Relaxed structures: La2O2Se

Biaxial strain was applied to La2O2Se in the (001) plane. Positive strain is tensile. Indices refer to the conventional cell of the ordered crystal (I4/mmm). The atoms and the rest of the lattice relaxed, so that the only stress is the imposed one.

La2O2Se (I4/mmm), relaxed in r2SCAN (VASP):
{"group": "I4/mmm", "cell": {"a": 4.02, "c": 12.765}, "sites": [["La", "4e", 0, 0, 0.3473], ["O", "4d", 0, 0.5, 0.25], ["Se", "2a", 0, 0, 0]]}

La2O2Se (I4/mmm), relaxed in PBEsol (VASP):
{"group": "I4/mmm", "cell": {"a": 3.977, "c": 12.601}, "sites": [["La", "4e", 0, 0, 0.3483], ["O", "4d", 0, 0.5, 0.25], ["Se", "2a", 0, 0, 0]]}

La2O2Se (I4/mmm), relaxed in MS1 (VASP):
{"group": "I4/mmm", "cell": {"a": 4.023, "c": 12.809}, "sites": [["La", "4e", 0, 0, 0.3465], ["O", "4d", 0, 0.5, 0.25], ["Se", "2a", 0, 0, 0]]}

La2O2Se (I4/mmm), -1% biaxial strain in the (001) plane, relaxed in r2SCAN (VASP):
{"group": "I4/mmm", "cell": {"a": 3.98, "c": 12.837}, "sites": [["La", "4e", 0, 0, 0.3481], ["O", "4d", 0, 0.5, 0.25], ["Se", "2a", 0, 0, 0]]}

La2O2Se (I4/mmm), -1% biaxial strain in the (001) plane, relaxed in PBEsol (VASP):
{"group": "I4/mmm", "cell": {"a": 3.938, "c": 12.685}, "sites": [["La", "4e", 0, 0, 0.3491], ["O", "4d", 0, 0.5, 0.25], ["Se", "2a", 0, 0, 0]]}

La2O2Se (I4/mmm), -1% biaxial strain in the (001) plane, relaxed in MS1 (VASP):
{"group": "I4/mmm", "cell": {"a": 3.983, "c": 12.887}, "sites": [["La", "4e", 0, 0, 0.3473], ["O", "4d", 0, 0.5, 0.25], ["Se", "2a", 0, 0, 0]]}

La2O2Se (I4/mmm), -0.5% biaxial strain in the (001) plane, relaxed in r2SCAN (VASP):
{"group": "I4/mmm", "cell": {"a": 4.0, "c": 12.802}, "sites": [["La", "4e", 0, 0, 0.3477], ["O", "4d", 0, 0.5, 0.25], ["Se", "2a", 0, 0, 0]]}

La2O2Se (I4/mmm), -0.5% biaxial strain in the (001) plane, relaxed in PBEsol (VASP):
{"group": "I4/mmm", "cell": {"a": 3.957, "c": 12.643}, "sites": [["La", "4e", 0, 0, 0.3487], ["O", "4d", 0, 0.5, 0.25], ["Se", "2a", 0, 0, 0]]}

La2O2Se (I4/mmm), -0.5% biaxial strain in the (001) plane, relaxed in MS1 (VASP):
{"group": "I4/mmm", "cell": {"a": 4.003, "c": 12.848}, "sites": [["La", "4e", 0, 0, 0.3469], ["O", "4d", 0, 0.5, 0.25], ["Se", "2a", 0, 0, 0]]}

La2O2Se (I4/mmm), +0.5% biaxial strain in the (001) plane, relaxed in r2SCAN (VASP):
{"group": "I4/mmm", "cell": {"a": 4.04, "c": 12.722}, "sites": [["La", "4e", 0, 0, 0.3469], ["O", "4d", 0, 0.5, 0.25], ["Se", "2a", 0, 0, 0]]}

La2O2Se (I4/mmm), +0.5% biaxial strain in the (001) plane, relaxed in PBEsol (VASP):
{"group": "I4/mmm", "cell": {"a": 3.997, "c": 12.56}, "sites": [["La", "4e", 0, 0, 0.3479], ["O", "4d", 0, 0.5, 0.25], ["Se", "2a", 0, 0, 0]]}

La2O2Se (I4/mmm), +0.5% biaxial strain in the (001) plane, relaxed in MS1 (VASP):
{"group": "I4/mmm", "cell": {"a": 4.043, "c": 12.771}, "sites": [["La", "4e", 0, 0, 0.3461], ["O", "4d", 0, 0.5, 0.25], ["Se", "2a", 0, 0, 0]]}

La2O2Se (I4/mmm), +1% biaxial strain in the (001) plane, relaxed in r2SCAN (VASP):
{"group": "I4/mmm", "cell": {"a": 4.06, "c": 12.683}, "sites": [["La", "4e", 0, 0, 0.3465], ["O", "4d", 0, 0.5, 0.25], ["Se", "2a", 0, 0, 0]]}

La2O2Se (I4/mmm), +1% biaxial strain in the (001) plane, relaxed in PBEsol (VASP):
{"group": "I4/mmm", "cell": {"a": 4.017, "c": 12.519}, "sites": [["La", "4e", 0, 0, 0.3475], ["O", "4d", 0, 0.5, 0.25], ["Se", "2a", 0, 0, 0]]}

La2O2Se (I4/mmm), +1% biaxial strain in the (001) plane, relaxed in MS1 (VASP):
{"group": "I4/mmm", "cell": {"a": 4.063, "c": 12.733}, "sites": [["La", "4e", 0, 0, 0.3456], ["O", "4d", 0, 0.5, 0.25], ["Se", "2a", 0, 0, 0]]}

La2O2Se (I4/mmm), +1% biaxial strain in the (001) plane, other dimensions held, relaxed in r2SCAN (VASP):
{"group": "I4/mmm", "cell": {"a": 4.06, "c": 12.763}, "sites": [["La", "4e", 0, 0, 0.3462], ["O", "4d", 0, 0.5, 0.25], ["Se", "2a", 0, 0, 0]]}

La2O2Se (I4/mmm), +1% biaxial strain in the (001) plane, other dimensions held, relaxed in PBEsol (VASP):
{"group": "I4/mmm", "cell": {"a": 4.017, "c": 12.601}, "sites": [["La", "4e", 0, 0, 0.3472], ["O", "4d", 0, 0.5, 0.25], ["Se", "2a", 0, 0, 0]]}

La2O2Se (I4/mmm), +1% biaxial strain in the (001) plane, other dimensions held, relaxed in MS1 (VASP):
{"group": "I4/mmm", "cell": {"a": 4.063, "c": 12.81}, "sites": [["La", "4e", 0, 0, 0.3454], ["O", "4d", 0, 0.5, 0.25], ["Se", "2a", 0, 0, 0]]}
